Relaxed structures: SbTaSe4

In a sheet of SbTaSe4, a fraction x of the Sb atoms was replaced by Bi. Every composition used one cell of 12 atoms with 2 of these sites, and the atoms and the in-plane lattice relaxed.

A sheet of SbTaSe4, relaxed in PBEsol (GPAW):
12
Lattice="0 -7.0152 0 6.6063 3.5076 0 0 0 16.4049" pbc="T T F"
Se 2 -3.508 6.498
Se 5.749 -1.754 6.528
Se 2 0 6.498
Se 5.749 1.754 6.528
Ta 0.11 -3.508 8.187
Sb 3.485 -1.754 8.187
Ta 0.11 0 8.187
Sb 3.485 1.754 8.187
Se 5.749 -1.754 9.846
Se 5.749 1.754 9.846
Se 2 -3.508 9.876
Se 2 0 9.876

A sheet of BiSbTa2Se8, unstable to distortion according to a learned potential, relaxed in PBEsol (GPAW):
12
Lattice="0 -7.0689 0 6.6877 3.5345 0 0 0 16.5001" pbc="T T F"
Se 2.001 -3.49 6.542
Se 2.001 -0.044 6.542
Se 5.828 -1.767 6.604
Se 5.87 1.767 6.581
Ta 0.121 -3.527 8.25
Sb 3.502 -1.767 8.25
Ta 0.121 -0.008 8.25
Bi 3.515 1.767 8.25
Se 5.828 -1.767 9.896
Se 5.87 1.767 9.919
Se 2.001 -3.49 9.958
Se 2.001 -0.044 9.958

A sheet of BiTaSe4, relaxed in PBEsol (GPAW):
12
Lattice="0 -7.0979 0 6.78 3.5489 0 0 0 16.5846" pbc="T T F"
Se 1.978 -3.549 6.563
Se 5.964 -1.774 6.635
Se 1.978 0 6.563
Se 5.964 1.774 6.635
Ta 0.134 -3.549 8.292
Bi 3.58 -1.774 8.292
Ta 0.134 0 8.292
Bi 3.58 1.774 8.292
Se 5.964 -1.774 9.949
Se 5.964 1.774 9.949
Se 1.978 -3.549 10.021
Se 1.978 0 10.021
